Relaxed structures: MgZn2Se2Te

In MgZn2Se2Te, one Mg atom in 5 was replaced by Ag, Au or Bi. All runs used one cell of 30 atoms, in which the atoms and the lattice relaxed.

MgZn2Se2Te (Imm2), relaxed in r2SCAN+rVV10:
{"group": "Imm2", "cell": {"a": 4.142, "b": 12.592, "c": 5.878}, "sites": [["Mg", "2b", 0, 0.5, 0.9687], ["Se", "4d", 0, 0.3251, 0.7432], ["Te", "2a", 0, 0, 0.7727], ["Zn", "4d", 0, 0.1766, 0.011]]}

Ag substituting for Mg in MgZn2Se2Te (Imm2), 1 in 5, spin-polarized, relaxed in HSE06:
30
Lattice="-6.121 -6.366 -3.0148 -6.121 6.366 -3.0148 8.1602 0 -6.0275" pbc="T T T"
Ag -4.09 0 -11.795
Zn -2.064 -2.263 -9.09
Zn -2.064 2.263 -9.09
Te -2.042 0 -7.672
Te 2.159 0 -7.667
Te -6.235 0 -7.644
Se -2.023 -4.159 -7.496
Se 2.038 -4.104 -7.471
Se 2.038 4.104 -7.471
Se -2.023 4.159 -7.496
Zn -4.09 -4.102 -6.118
Zn 0.022 -4.125 -6.076
Zn -4.09 4.102 -6.118
Zn 0.022 4.125 -6.076
Mg -4.118 0 -5.855
Mg 0.045 0 -5.873
Mg -8.296 0 -5.782
Mg 4.212 0 -5.801
Se -8.169 -2.225 -4.484
Se -4.089 -2.221 -4.509
Se -0.003 -2.213 -4.518
Se -8.169 2.225 -4.484
Se -4.089 2.221 -4.509
Se -0.003 2.213 -4.518
Zn -2.036 -2.278 -3.103
Zn -2.036 2.278 -3.103
Zn -6.119 -2.256 -3.044
Zn -6.119 2.256 -3.044
Te -1.929 0 -1.717
Te 1.928 0 -1.703

Ag substituting for Mg in MgZn2Se2Te (Imm2), 1 in 5, spin-polarized, relaxed in PBEsol:
30
Lattice="-6.0406 -6.3082 -2.9879 -6.0406 6.3082 -2.9879 8.0521 0 -5.972" pbc="T T T"
Ag -4.037 0 -11.74
Zn -2.04 -2.241 -9.019
Zn -2.04 2.241 -9.019
Te -6.138 0 -7.608
Te -2.019 0 -7.631
Te 2.114 0 -7.622
Se -1.998 -4.093 -7.424
Se 2.011 -4.097 -7.425
Se -1.998 4.093 -7.424
Se 2.011 4.097 -7.425
Zn -4.03 -4.08 -6.05
Zn 0.027 -4.084 -6.028
Zn -4.03 4.08 -6.05
Zn 0.027 4.084 -6.028
Mg -4.062 0 -5.773
Mg 0.036 0 -5.791
Mg -8.174 0 -5.71
Mg 4.149 0 -5.726
Se -4.04 -2.224 -4.458
Se -0.002 -2.214 -4.463
Se -4.04 2.224 -4.458
Se -0.002 2.214 -4.463
Se -8.057 -2.227 -4.434
Se -8.057 2.227 -4.434
Zn -2.017 -2.241 -3.064
Zn -2.017 2.241 -3.064
Zn -6.041 -2.249 -3.012
Zn -6.041 2.249 -3.012
Te -1.938 0 -1.708
Te 1.94 0 -1.689

Ag substituting for Mg in MgZn2Se2Te (Imm2), 1 in 5, spin-polarized, relaxed in r2SCAN:
30
Lattice="-6.0992 -6.3411 -3.0001 -6.0992 6.3411 -3.0001 8.1307 0 -5.9972" pbc="T T T"
Ag -4.079 0 -11.765
Zn -2.058 -2.253 -9.05
Zn -2.058 2.253 -9.05
Te -6.199 0 -7.62
Te -2.037 0 -7.646
Te 2.139 0 -7.64
Se -2.016 -4.13 -7.456
Se -2.016 4.13 -7.456
Se 2.031 -4.09 -7.438
Se 2.031 4.09 -7.438
Zn -4.072 -4.092 -6.083
Zn -4.072 4.092 -6.083
Zn 0.024 -4.106 -6.049
Zn 0.024 4.106 -6.049
Mg -4.099 0 -5.813
Mg 0.038 0 -5.832
Mg 4.183 0 -5.761
Mg -8.251 0 -5.745
Se -8.138 -2.227 -4.458
Se -4.075 -2.224 -4.482
Se -0.002 -2.213 -4.488
Se -8.138 2.227 -4.458
Se -4.075 2.224 -4.482
Se -0.002 2.213 -4.488
Zn -2.032 -2.263 -3.084
Zn -2.032 2.263 -3.084
Zn -6.098 -2.253 -3.03
Zn -6.098 2.253 -3.03
Te -1.952 0 -1.711
Te 1.949 0 -1.693

Ag substituting for Mg in MgZn2Se2Te (Imm2), 1 in 5, spin-polarized, relaxed in r2SCAN+rVV10:
30
Lattice="-6.0636 -6.3145 -2.9893 -6.0636 6.3145 -2.9893 8.0828 0 -5.9748" pbc="T T T"
Ag -4.054 0 -11.71
Zn -2.045 -2.245 -9.016
Zn -2.045 2.245 -9.016
Te -6.168 0 -7.593
Te -2.024 0 -7.621
Te 2.131 0 -7.616
Se -2.004 -4.112 -7.429
Se 2.019 -4.072 -7.411
Se -2.004 4.112 -7.429
Se 2.019 4.072 -7.411
Zn -4.049 -4.076 -6.062
Zn -4.049 4.076 -6.062
Zn 0.023 -4.091 -6.026
Zn 0.023 4.091 -6.026
Mg -4.077 0 -5.788
Mg 0.041 0 -5.809
Mg -8.212 0 -5.719
Mg 4.168 0 -5.738
Se -4.052 -2.217 -4.467
Se -0.003 -2.205 -4.473
Se -4.052 2.217 -4.467
Se -0.003 2.205 -4.473
Se -8.09 -2.22 -4.442
Se -8.09 2.22 -4.442
Zn -2.021 -2.253 -3.073
Zn -2.021 2.253 -3.073
Zn -6.063 -2.244 -3.021
Zn -6.063 2.244 -3.021
Te -1.932 0 -1.706
Te 1.931 0 -1.688

Au substituting for Mg in MgZn2Se2Te (Imm2), 1 in 5, spin-polarized, relaxed in HSE06:
30
Lattice="-6.1409 -6.3527 -3.0063 -6.1409 6.3527 -3.0063 8.1862 0 -6.0095" pbc="T T T"
Au -4.105 0 -11.835
Zn -2.072 -2.247 -9.066
Zn -2.072 2.247 -9.066
Te -6.245 0 -7.617
Te -2.052 0 -7.64
Te 2.151 0 -7.637
Se -2.036 -4.147 -7.474
Se 2.044 -4.131 -7.466
Se -2.036 4.147 -7.474
Se 2.044 4.131 -7.466
Zn -4.105 -4.092 -6.094
Zn 0.019 -4.127 -6.066
Zn -4.105 4.092 -6.094
Zn 0.019 4.127 -6.066
Mg 0.04 0 -5.852
Mg -8.308 0 -5.763
Mg -4.131 0 -5.833
Mg 4.212 0 -5.785
Se -8.194 -2.221 -4.464
Se -4.1 -2.215 -4.484
Se 0.002 -2.214 -4.504
Se -8.194 2.221 -4.464
Se -4.1 2.215 -4.484
Se 0.002 2.214 -4.504
Zn -2.035 -2.272 -3.091
Zn -2.035 2.272 -3.091
Zn -6.139 -2.257 -3.034
Zn -6.139 2.257 -3.034
Te -1.947 0 -1.696
Te 1.949 0 -1.677

Au substituting for Mg in MgZn2Se2Te (Imm2), 1 in 5, spin-polarized, relaxed in PBEsol:
30
Lattice="-6.0532 -6.2997 -2.9822 -6.0532 6.2997 -2.9822 8.0691 0 -5.9608" pbc="T T T"
Au -4.046 0 -11.734
Zn -2.043 -2.229 -9.001
Zn -2.043 2.229 -9.001
Te -6.161 0 -7.586
Te -2.025 0 -7.609
Te 2.127 0 -7.6
Se -2.007 -4.087 -7.41
Se 2.014 -4.107 -7.418
Se -2.007 4.087 -7.41
Se 2.014 4.107 -7.418
Zn -4.042 -4.071 -6.037
Zn 0.021 -4.089 -6.019
Zn -4.042 4.071 -6.037
Zn 0.021 4.089 -6.019
Mg -4.076 0 -5.769
Mg 0.041 0 -5.788
Mg -8.2 0 -5.694
Mg 4.167 0 -5.715
Se 0.003 -2.214 -4.46
Se 0.003 2.214 -4.46
Se -8.073 -2.227 -4.422
Se -4.046 -2.218 -4.444
Se -8.073 2.227 -4.422
Se -4.046 2.218 -4.444
Zn -2.013 -2.24 -3.062
Zn -2.013 2.24 -3.062
Zn -6.052 -2.244 -3.008
Zn -6.052 2.244 -3.008
Te -1.931 0 -1.697
Te 1.936 0 -1.677

Au substituting for Mg in MgZn2Se2Te (Imm2), 1 in 5, spin-polarized, relaxed in r2SCAN:
30
Lattice="-6.1145 -6.3295 -2.9936 -6.1145 6.3295 -2.9936 8.1508 0 -5.9837" pbc="T T T"
Au -4.096 0 -11.792
Zn -2.062 -2.239 -9.031
Zn -2.062 2.239 -9.031
Te -6.212 0 -7.598
Te -2.044 0 -7.62
Te 2.138 0 -7.616
Se -2.026 -4.12 -7.439
Se 2.036 -4.11 -7.433
Se -2.026 4.12 -7.439
Se 2.036 4.11 -7.433
Zn -4.085 -4.084 -6.065
Zn -4.085 4.084 -6.065
Zn 0.02 -4.109 -6.041
Zn 0.02 4.109 -6.041
Mg -4.111 0 -5.799
Mg 0.037 0 -5.82
Mg 4.19 0 -5.75
Mg -8.266 0 -5.73
Se -4.083 -2.218 -4.464
Se 0.002 -2.214 -4.48
Se -4.083 2.218 -4.464
Se 0.002 2.214 -4.48
Se -8.157 -2.224 -4.442
Se -8.157 2.224 -4.442
Zn -2.029 -2.26 -3.077
Zn -2.029 2.26 -3.077
Zn -6.113 -2.252 -3.024
Zn -6.113 2.252 -3.024
Te -1.96 0 -1.697
Te 1.956 0 -1.673

Au substituting for Mg in MgZn2Se2Te (Imm2), 1 in 5, spin-polarized, relaxed in r2SCAN+rVV10:
30
Lattice="-6.0794 -6.3034 -2.9826 -6.0794 6.3034 -2.9826 8.1036 0 -5.9607" pbc="T T T"
Au -4.07 0 -11.731
Zn -2.05 -2.231 -8.996
Zn -2.05 2.231 -8.996
Te -6.183 0 -7.569
Te -2.034 0 -7.595
Te 2.132 0 -7.59
Se -2.015 -4.102 -7.412
Se 2.024 -4.091 -7.406
Se -2.015 4.102 -7.412
Se 2.024 4.091 -7.406
Zn -4.062 -4.068 -6.043
Zn 0.019 -4.094 -6.017
Zn -4.062 4.068 -6.043
Zn 0.019 4.094 -6.017
Mg -4.09 0 -5.774
Mg 0.04 0 -5.797
Mg -8.229 0 -5.702
Mg 4.175 0 -5.726
Se 0.002 -2.206 -4.465
Se 0.002 2.206 -4.465
Se -8.11 -2.218 -4.426
Se -4.06 -2.211 -4.449
Se -8.11 2.218 -4.426
Se -4.06 2.211 -4.449
Zn -2.018 -2.25 -3.066
Zn -2.018 2.25 -3.066
Zn -6.078 -2.242 -3.014
Zn -6.078 2.242 -3.014
Te -1.941 0 -1.693
Te 1.941 0 -1.669

Bi substituting for Mg in MgZn2Se2Te (Imm2), 1 in 5, spin-polarized, relaxed in HSE06:
30
Lattice="-6.2483 -6.4499 -2.9964 -6.2483 6.4499 -2.9964 8.318 0 -5.9655" pbc="T T T"
Bi -3.732 0 -11.367
Zn -2.052 -2.323 -8.999
Zn -2.052 2.323 -8.999
Te -6.256 0 -7.592
Te -2.104 0 -7.647
Te 2.078 0 -7.617
Se -2.078 -4.236 -7.435
Se -2.078 4.236 -7.435
Se 2.054 -3.865 -7.279
Se 2.054 3.865 -7.279
Zn -4.213 -4.11 -6.129
Zn -4.213 4.11 -6.129
Zn -0.065 -4.168 -5.981
Zn -0.065 4.168 -5.981
Mg -8.421 0 -5.83
Mg -4.16 0 -5.806
Mg -0.022 0 -5.826
Mg 4.2 0 -5.832
Se -8.36 -2.25 -4.513
Se -4.193 -2.249 -4.498
Se -0.065 -2.225 -4.461
Se -4.193 2.249 -4.498
Se -0.065 2.225 -4.461
Se -8.36 2.25 -4.513
Zn -6.284 -2.189 -3.125
Zn -6.284 2.189 -3.125
Zn -2.132 -2.224 -3.045
Zn -2.132 2.224 -3.045
Te 2.146 0 -1.833
Te -2.03 0 -1.641

Bi substituting for Mg in MgZn2Se2Te (Imm2), 1 in 5, spin-polarized, relaxed in PBEsol:
30
Lattice="-6.1674 -6.3968 -2.9643 -6.1674 6.3968 -2.9643 8.2143 0 -5.9099" pbc="T T T"
Bi -3.656 0 -11.257
Zn -2.025 -2.296 -8.92
Zn -2.025 2.296 -8.92
Te -2.075 0 -7.598
Te 2.07 0 -7.575
Te -6.185 0 -7.514
Se -2.053 -4.178 -7.36
Se -2.053 4.178 -7.36
Se 2.019 -3.824 -7.199
Se 2.019 3.824 -7.199
Zn -4.161 -4.067 -6.074
Zn -4.161 4.067 -6.074
Zn -0.072 -4.151 -5.918
Zn -0.072 4.151 -5.918
Mg -0.009 0 -5.763
Mg 4.152 0 -5.757
Mg -8.353 0 -5.749
Mg -4.098 0 -5.725
Se -8.249 -2.254 -4.459
Se -8.249 2.254 -4.459
Se -4.132 -2.25 -4.435
Se -0.068 -2.229 -4.416
Se -4.132 2.25 -4.435
Se -0.068 2.229 -4.416
Zn -6.203 -2.183 -3.096
Zn -6.203 2.183 -3.096
Zn -2.098 -2.203 -3.008
Zn -2.098 2.203 -3.008
Te 2.125 0 -1.874
Te -1.964 0 -1.61

Bi substituting for Mg in MgZn2Se2Te (Imm2), 1 in 5, spin-polarized, relaxed in r2SCAN:
30
Lattice="-6.2197 -6.4286 -2.986 -6.2197 6.4286 -2.986 8.2791 0 -5.9428" pbc="T T T"
Bi -3.711 0 -11.322
Zn -2.042 -2.315 -8.965
Zn -2.042 2.315 -8.965
Te -6.228 0 -7.569
Te -2.094 0 -7.624
Te 2.07 0 -7.604
Se -2.066 -4.213 -7.406
Se -2.066 4.213 -7.406
Se 2.043 -3.84 -7.244
Se 2.043 3.84 -7.244
Zn -4.195 -4.095 -6.111
Zn -4.195 4.095 -6.111
Zn -0.064 -4.159 -5.958
Zn -0.064 4.159 -5.958
Mg -8.396 0 -5.804
Mg -4.142 0 -5.773
Mg -0.019 0 -5.798
Mg 4.18 0 -5.805
Se -8.321 -2.252 -4.493
Se -4.174 -2.254 -4.478
Se -8.321 2.252 -4.493
Se -4.174 2.254 -4.478
Se -0.067 -2.229 -4.443
Se -0.067 2.229 -4.443
Zn -6.256 -2.187 -3.115
Zn -6.256 2.187 -3.115
Zn -2.124 -2.221 -3.035
Zn -2.124 2.221 -3.035
Te 2.138 0 -1.851
Te -2.022 0 -1.646

Bi substituting for Mg in MgZn2Se2Te (Imm2), 1 in 5, spin-polarized, relaxed in r2SCAN+rVV10:
30
Lattice="-6.1847 -6.4043 -2.9701 -6.1847 6.4043 -2.9701 8.2339 0 -5.9143" pbc="T T T"
Bi -3.684 0 -11.249
Zn -2.029 -2.306 -8.921
Zn -2.029 2.306 -8.921
Te -2.081 0 -7.59
Te 2.064 0 -7.574
Te -6.19 0 -7.529
Se -2.054 -4.197 -7.37
Se -2.054 4.197 -7.37
Se 2.03 -3.815 -7.207
Se 2.03 3.815 -7.207
Zn -4.173 -4.078 -6.083
Zn -4.173 4.078 -6.083
Zn -0.064 -4.147 -5.928
Zn -0.064 4.147 -5.928
Mg -8.354 0 -5.774
Mg -0.014 0 -5.767
Mg 4.157 0 -5.771
Mg -4.113 0 -5.735
Se -8.276 -2.245 -4.474
Se -4.148 -2.248 -4.454
Se -8.276 2.245 -4.474
Se -4.148 2.248 -4.454
Se -0.069 -2.222 -4.423
Se -0.069 2.222 -4.423
Zn -6.222 -2.18 -3.106
Zn -6.222 2.18 -3.106
Zn -2.11 -2.207 -3.015
Zn -2.11 2.207 -3.015
Te 2.119 0 -1.849
Te -1.999 0 -1.627
